Relaxed structures: Fe2MnPt

In Fe2MnPt, every Pt atom was replaced by Ni or Pd. Each began in the structure of Fe2MnPt, and the atoms and the lattice relaxed within its symmetry.

Fe2MnPt (Fm-3m), spin-polarized, unstable to distortion according to a learned potential, relaxed in r2SCAN (our DFT code):
{"group": "Fm-3m", "cell": {"a": 5.98}, "sites": [["Fe", "8c", 0.25, 0.25, 0.25], ["Mn", "4a", 0, 0, 0], ["Pt", "4b", 0, 0, 0.5]]}

Fe2MnPt (Fm-3m), spin-polarized, unstable to distortion according to a learned potential, relaxed in PBEsol (our DFT code):
{"group": "Fm-3m", "cell": {"a": 5.853}, "sites": [["Fe", "8c", 0.25, 0.25, 0.25], ["Mn", "4a", 0, 0, 0], ["Pt", "4b", 0, 0, 0.5]]}

Fe2MnPt (Fm-3m), spin-polarized, unstable to distortion according to a learned potential, relaxed in rVV10 (VASP):
{"group": "Fm-3m", "cell": {"a": 5.996}, "sites": [["Fe", "8c", 0.25, 0.25, 0.25], ["Mn", "4a", 0, 0, 0], ["Pt", "4b", 0, 0, 0.5]]}

Fe2MnPt (Fm-3m), spin-polarized, unstable to distortion according to a learned potential, relaxed in MS-PBEl (VASP):
{"group": "Fm-3m", "cell": {"a": 5.94}, "sites": [["Fe", "8c", 0.25, 0.25, 0.25], ["Mn", "4a", 0, 0, 0], ["Pt", "4b", 0, 0, 0.5]]}

Fe2MnPt (Fm-3m), spin-polarized, unstable to distortion according to a learned potential, relaxed in HSE06 (our DFT code):
{"group": "Fm-3m", "cell": {"a": 6.083}, "sites": [["Fe", "8c", 0.25, 0.25, 0.25], ["Mn", "4a", 0, 0, 0], ["Pt", "4b", 0, 0, 0.5]]}

Fe2MnNi (Fm-3m), spin-polarized, unstable to distortion according to a learned potential, relaxed in PBEsol (our DFT code):
{"group": "Fm-3m", "cell": {"a": 5.589}, "sites": [["Fe", "8c", 0.25, 0.25, 0.25], ["Mn", "4a", 0, 0, 0], ["Ni", "4b", 0, 0, 0.5]]}

Fe2MnNi (Fm-3m), spin-polarized, unstable to distortion according to a learned potential, relaxed in rVV10 (VASP):
{"group": "Fm-3m", "cell": {"a": 5.704}, "sites": [["Fe", "8c", 0.25, 0.25, 0.25], ["Mn", "4a", 0, 0, 0], ["Ni", "4b", 0, 0, 0.5]]}

Fe2MnNi (Fm-3m), spin-polarized, unstable to distortion according to a learned potential, relaxed in MS-PBEl (VASP):
{"group": "Fm-3m", "cell": {"a": 5.674}, "sites": [["Fe", "8c", 0.25, 0.25, 0.25], ["Mn", "4a", 0, 0, 0], ["Ni", "4b", 0, 0, 0.5]]}

Fe2MnNi (Fm-3m), spin-polarized, unstable to distortion according to a learned potential, relaxed in HSE06 (our DFT code):
{"group": "Fm-3m", "cell": {"a": 5.947}, "sites": [["Fe", "8c", 0.25, 0.25, 0.25], ["Mn", "4a", 0, 0, 0], ["Ni", "4b", 0, 0, 0.5]]}

Fe2MnPd (Fm-3m), spin-polarized, unstable to distortion according to a learned potential, relaxed in PBEsol (our DFT code):
{"group": "Fm-3m", "cell": {"a": 5.829}, "sites": [["Fe", "8c", 0.25, 0.25, 0.25], ["Mn", "4a", 0, 0, 0], ["Pd", "4b", 0, 0, 0.5]]}

Fe2MnPd (Fm-3m), spin-polarized, unstable to distortion according to a learned potential, relaxed in rVV10 (VASP):
{"group": "Fm-3m", "cell": {"a": 5.972}, "sites": [["Fe", "8c", 0.25, 0.25, 0.25], ["Mn", "4a", 0, 0, 0], ["Pd", "4b", 0, 0, 0.5]]}

Fe2MnPd (Fm-3m), spin-polarized, unstable to distortion according to a learned potential, relaxed in MS-PBEl (VASP):
{"group": "Fm-3m", "cell": {"a": 5.95}, "sites": [["Fe", "8c", 0.25, 0.25, 0.25], ["Mn", "4a", 0, 0, 0], ["Pd", "4b", 0, 0, 0.5]]}

Fe2MnPd (Fm-3m), spin-polarized, unstable to distortion according to a learned potential, relaxed in HSE06 (our DFT code) (doubtful: the cells may be in different spin or electronic states, so their differences needn't come from the stated change):
{"group": "Fm-3m", "cell": {"a": 6.156}, "sites": [["Fe", "8c", 0.25, 0.25, 0.25], ["Mn", "4a", 0, 0, 0], ["Pd", "4b", 0, 0, 0.5]]}

Fe2MnNi (Fm-3m), held on the lattice of Fe2MnPt, spin-polarized, relaxed in r2SCAN (our DFT code):
{"group": "Fm-3m", "cell": {"a": 5.98}, "sites": [["Fe", "8c", 0.25, 0.25, 0.25], ["Mn", "4a", 0, 0, 0], ["Ni", "4b", 0, 0, 0.5]]}

Fe2MnNi (Fm-3m), held on the lattice of Fe2MnPt, spin-polarized, relaxed in PBEsol (our DFT code):
{"group": "Fm-3m", "cell": {"a": 5.853}, "sites": [["Fe", "8c", 0.25, 0.25, 0.25], ["Mn", "4a", 0, 0, 0], ["Ni", "4b", 0, 0, 0.5]]}

Fe2MnNi (Fm-3m), held on the lattice of Fe2MnPt, spin-polarized, relaxed in rVV10 (VASP):
{"group": "Fm-3m", "cell": {"a": 5.997}, "sites": [["Fe", "8c", 0.25, 0.25, 0.25], ["Mn", "4a", 0, 0, 0], ["Ni", "4b", 0, 0, 0.5]]}

Fe2MnNi (Fm-3m), held on the lattice of Fe2MnPt, spin-polarized, relaxed in MS-PBEl (VASP):
{"group": "Fm-3m", "cell": {"a": 5.941}, "sites": [["Fe", "8c", 0.25, 0.25, 0.25], ["Mn", "4a", 0, 0, 0], ["Ni", "4b", 0, 0, 0.5]]}

Fe2MnNi (Fm-3m), held on the lattice of Fe2MnPt, spin-polarized, relaxed in HSE06 (our DFT code):
{"group": "Fm-3m", "cell": {"a": 6.083}, "sites": [["Fe", "8c", 0.25, 0.25, 0.25], ["Mn", "4a", 0, 0, 0], ["Ni", "4b", 0, 0, 0.5]]}
